Relaxed structures: HfMoN2

A uniaxial stress strained HfMoN2 along [100]. Positive strain is tensile. Indices refer to the conventional cell of the ordered crystal (Imm2). On the hexagonal axes of the simpler crystal in which Mo and Hf aren't told apart, [100] is of the type <11-20>. The atoms and the rest of the lattice relaxed, so that the only stress is the imposed one.

HfMoN2 (Imm2), -0.5% uniaxial strain along [100], relaxed in PBE (Quantum ESPRESSO):
{"group": "Imm2", "cell": {"a": 2.982, "b": 11.589, "c": 5.093}, "sites": [["Hf", "4d", 0, 0.1273, 0.0053], ["Mo", "4d", 0, 0.3766, 0.0002], ["N", "2a", 0, 0, 0.3409], ["N", "2b", 0, 0.5, 0.3265], ["N", "4d", 0, 0.2485, 0.6608]]}

HfMoN2 (Imm2), -1% uniaxial strain along [100], relaxed in PBE (Quantum ESPRESSO):
{"group": "Imm2", "cell": {"a": 2.967, "b": 11.6, "c": 5.1}, "sites": [["Hf", "4d", 0, 0.3727, 0.0054], ["Mo", "4d", 0, 0.1234, 0.0002], ["N", "2a", 0, 0, 0.3256], ["N", "2b", 0, 0.5, 0.3402], ["N", "4d", 0, 0.2516, 0.6614]]}

HfMoN2 (Imm2), -1.5% uniaxial strain along [100], relaxed in PBE (Quantum ESPRESSO):
{"group": "Imm2", "cell": {"a": 2.952, "b": 11.612, "c": 5.107}, "sites": [["Hf", "4d", 0, 0.1272, 0.9945], ["Mo", "4d", 0, 0.3766, 0.9997], ["N", "2a", 0, 0, 0.6604], ["N", "2b", 0, 0.5, 0.6754], ["N", "4d", 0, 0.2484, 0.3379]]}

HfMoN2 (Imm2), -1.5% uniaxial strain along [100], other dimensions held, relaxed in PBE (Quantum ESPRESSO):
{"group": "Imm2", "cell": {"a": 2.952, "b": 11.577, "c": 5.087}, "sites": [["Hf", "4d", 0, 0.1272, 0.0054], ["Mo", "4d", 0, 0.3765, 0.0002], ["N", "2a", 0, 0, 0.3402], ["N", "2b", 0, 0.5, 0.3251], ["N", "4d", 0, 0.2484, 0.6618]]}
